Relaxed structures: Hf5SSe9

In Hf5SSe9, a fraction x of the Hf atoms was replaced by Zr. Every composition used one cell of 15 atoms with 5 of these sites, and the atoms and the lattice relaxed.

Hf5SSe9 (Cm), relaxed in rev-vdW-DF2 (VASP):
{"group": "Cm", "cell": {"a": 32.209, "b": 3.726, "c": 6.145, "beta": 90.09}, "sites": [["Hf", "2a", 0.0994, 0.5, 0.9975], ["Hf", "2a", 0.2, 0, 0.9958], ["Hf", "2a", 0.3004, 0.5, 0.9979], ["Hf", "2a", 0.401, 0, 0.0003], ["Hf", "2a", 0.4992, 0.5, 0.9958], ["S", "2a", 0.4666, 0, 0.7707], ["Se", "2a", 0.0331, 0.5, 0.2565], ["Se", "2a", 0.0657, 0, 0.7389], ["Se", "2a", 0.1332, 0, 0.2539], ["Se", "2a", 0.1663, 0.5, 0.7389], ["Se", "2a", 0.2334, 0.5, 0.2541], ["Se", "2a", 0.2669, 0, 0.7396], ["Se", "2a", 0.3337, 0, 0.2561], ["Se", "2a", 0.3676, 0.5, 0.7422], ["Se", "2a", 0.4335, 0.5, 0.2619]]}

Hf4ZrSSe9 (Cm), relaxed in rev-vdW-DF2 (VASP):
{"group": "Cm", "cell": {"a": 32.268, "b": 3.734, "c": 6.14, "beta": 90.12}, "sites": [["Hf", "2a", 0.0998, 0.5, 0.9974], ["Hf", "2a", 0.2001, 0, 0.9962], ["Hf", "2a", 0.3003, 0.5, 0.9987], ["Hf", "2a", 0.4008, 0, 0.0005], ["S", "2a", 0.4657, 0, 0.7679], ["Se", "2a", 0.0337, 0.5, 0.2575], ["Se", "2a", 0.0664, 0, 0.7377], ["Se", "2a", 0.1333, 0, 0.2539], ["Se", "2a", 0.1665, 0.5, 0.7393], ["Se", "2a", 0.2334, 0.5, 0.2547], ["Se", "2a", 0.2669, 0, 0.7402], ["Se", "2a", 0.3335, 0, 0.2566], ["Se", "2a", 0.3673, 0.5, 0.7427], ["Se", "2a", 0.433, 0.5, 0.2625], ["Zr", "2a", 0.4993, 0.5, 0.9942]]}

Hf2Zr3SSe9 (Cm), relaxed in rev-vdW-DF2 (VASP):
{"group": "Cm", "cell": {"a": 32.381, "b": 3.745, "c": 6.13, "beta": 90.06}, "sites": [["Hf", "2a", 0.1998, 0, 0.9963], ["Hf", "2a", 0.4993, 0.5, 0.9954], ["S", "2a", 0.4675, 0, 0.7698], ["Se", "2a", 0.0327, 0.5, 0.2578], ["Se", "2a", 0.0653, 0, 0.737], ["Se", "2a", 0.1336, 0, 0.2567], ["Se", "2a", 0.1668, 0.5, 0.7385], ["Se", "2a", 0.2328, 0.5, 0.2552], ["Se", "2a", 0.2662, 0, 0.7375], ["Se", "2a", 0.3337, 0, 0.259], ["Se", "2a", 0.3675, 0.5, 0.7384], ["Se", "2a", 0.4341, 0.5, 0.2634], ["Zr", "2a", 0.0994, 0.5, 0.998], ["Zr", "2a", 0.3002, 0.5, 0.9976], ["Zr", "2a", 0.401, 0, 0.9995]]}

HfZr4SSe9 (Cm), relaxed in rev-vdW-DF2 (VASP):
{"group": "Cm", "cell": {"a": 32.435, "b": 3.751, "c": 6.125, "beta": 90.05}, "sites": [["Hf", "2a", 0.4992, 0.5, 0.9955], ["S", "2a", 0.4675, 0, 0.7698], ["Se", "2a", 0.0325, 0.5, 0.2578], ["Se", "2a", 0.0652, 0, 0.7372], ["Se", "2a", 0.133, 0, 0.2577], ["Se", "2a", 0.1661, 0.5, 0.7361], ["Se", "2a", 0.2334, 0.5, 0.2575], ["Se", "2a", 0.2669, 0, 0.7364], ["Se", "2a", 0.3339, 0, 0.2589], ["Se", "2a", 0.3678, 0.5, 0.7384], ["Se", "2a", 0.4341, 0.5, 0.2634], ["Zr", "2a", 0.0992, 0.5, 0.9981], ["Zr", "2a", 0.1998, 0, 0.9961], ["Zr", "2a", 0.3004, 0.5, 0.9976], ["Zr", "2a", 0.4011, 0, 0.9994]]}

Zr5SSe9 (Cm), relaxed in rev-vdW-DF2 (VASP):
{"group": "Cm", "cell": {"a": 32.49, "b": 3.759, "c": 6.12, "beta": 90.08}, "sites": [["S", "2a", 0.4666, 0, 0.7669], ["Se", "2a", 0.033, 0.5, 0.2589], ["Se", "2a", 0.0659, 0, 0.7359], ["Se", "2a", 0.1331, 0, 0.2576], ["Se", "2a", 0.1663, 0.5, 0.7365], ["Se", "2a", 0.2334, 0.5, 0.258], ["Se", "2a", 0.2669, 0, 0.7371], ["Se", "2a", 0.3337, 0, 0.2594], ["Se", "2a", 0.3675, 0.5, 0.739], ["Se", "2a", 0.4335, 0.5, 0.2642], ["Zr", "2a", 0.0995, 0.5, 0.9979], ["Zr", "2a", 0.2, 0, 0.9965], ["Zr", "2a", 0.3003, 0.5, 0.9984], ["Zr", "2a", 0.401, 0, 0.9996], ["Zr", "2a", 0.4992, 0.5, 0.9941]]}
